Monoclinic OsRuP4 from first principles

This crystal was derived from RuP2 (Pnnm) by replacing 50% of the Ru by Os in an ordered pattern.

Method
PBEsol: plane-wave DFT (our DFT code), gave the structure
HSE03: hybrid DFT (VASP), at the PBEsol geometry
PET-OMat-S: machine-learned potential, relaxed for itself

Computing times, on virtual CPUs of a shared Intel Xeon (Granite Rapids) server
Method | k-points | One run
PBEsol (our DFT code) | 5×5×4 | 71 s on 1 CPU
GLLB-SC (GPAW) | 5×5×4 | not given
HSE03 (VASP) | 3×3×3 | not given
PET-OMat-S | n/a | under 1 s on 1 CPU
One run is the wall time to compute the 12-atom cell from scratch, at fixed geometry with those k-points, plus any analysis of its bands, orbitals and charges, which differs between methods.

The HSE03 k-mesh misses a band edge, which was reached by a step of 0.58 eV along the PBEsol bands. Spin-orbit coupling is left out of the properties listed below, though the crystal holds Os. The formation energy's elemental references include orthorhombic P. In PBEsol, the conduction edge lies off the points of symmetry and was only roughly located, which at times puts the electron mass 10% or more off. In PBEsol, the valence edge lies off the points of symmetry and was only roughly located, which at times puts the hole mass 10% or more off.

Structure
The crystal is monoclinic (P21/c). Its primitive cell in extended XYZ format, in Å:
12
Lattice="0.0001 0 5.7738 5.0987 0 2.8869 0 5.8795 0" pbc="T T T"
P 1.721 5.125 1.448
P 1.721 5.125 4.326
P 3.377 0.754 7.213
P 3.378 0.754 4.334
P 0.828 2.185 5.77
P 0.829 2.185 2.891
P 4.27 3.694 5.77
P 4.271 3.694 2.891
Os 2.549 2.94 1.443
Os 0 0 0
Ru 2.549 2.94 4.33
Ru 0 0 2.887

Properties
Property | Method and value
Band gap (eV) | PBEsol gives 0.66, HSE03 gives 1.21
Formation energy (eV/atom) | PBEsol gives −0.656, PET-OMat-S gives −0.572
Volume per atom (Å³) | PBEsol gives 14.42, PET-OMat-S gives 14.86
Bulk modulus (GPa) | PBEsol gives 217, PET-OMat-S gives 196
Harmonic-mean electron mass (m_e) | PBEsol gives 0.730
Harmonic-mean hole mass (m_e) | PBEsol gives 0.38

In PBEsol the gap is indirect; the conduction edge is mainly P p, Ru d and Os d.

Stability
At 0 K, PBEsol finds no imaginary vibration at the zone centre.